Crystal record: SnHg3Se3Te (Pm)

SnHg3Se3Te was built from SnGe3Se3Te (Pm; itself made from GeSe by substitution) by replacing Ge by Hg.

How was it computed?
We optimised the atoms and lattice with plane-wave rev-vdW-DF2 in VASP, keeping the symmetry. We then ran r2SCAN (GPAW) on the result.

Computing times, on virtual CPUs of a shared server
Method | k-points | One run
rev-vdW-DF2 (VASP) | 7×8×3 | not given
r2SCAN (GPAW) | 7×8×3 | 6.1 min on 8 CPUs
One run is the wall time to compute the 8-atom cell from scratch, at fixed geometry with those k-points, plus any analysis of its bands, orbitals and charges, which differs between methods.

An atom moved by 1.6 Å as the cell relaxed, so its bonds may not be those that it was built with. The cell's proportions changed by 54% as it relaxed. Spin-orbit coupling is left out of the properties listed below, though the crystal holds Hg and Te.

Where are the atoms?
The crystal is monoclinic (Pm). Its primitive cell in POSCAR format:
SnHg3Se3Te
1.0
4.7544 0 -1.0798
0 4.4594 0
-2.3936 0 11.6811
Hg Se Sn Te
3 3 1 1
Direct
0.1723 0.5 0.1592
0.803 0 0.8582
0.8494 0 0.3014
0.5915 0.5 0.9234
0.3591 0 0.0915
0.1585 0.5 0.3848
0.2564 0.5 0.6591
0.8098 0 0.6224

Sn has 2 Se at 2.89 to 3.10 and 2 Te at 3.02 Å.

What does the calculation predict?
Property | rev-vdW-DF2 | r2SCAN
Band gap (eV) | 0.00 | 0.11
Formation energy (eV/atom) | −0.099 | n/a
Volume per atom (Å³) | 29.52 | n/a

It has no band gap in rev-vdW-DF2. Local-orbital LDA in the program SIESTA has no result, as its relaxation didn't settle in 14 steps.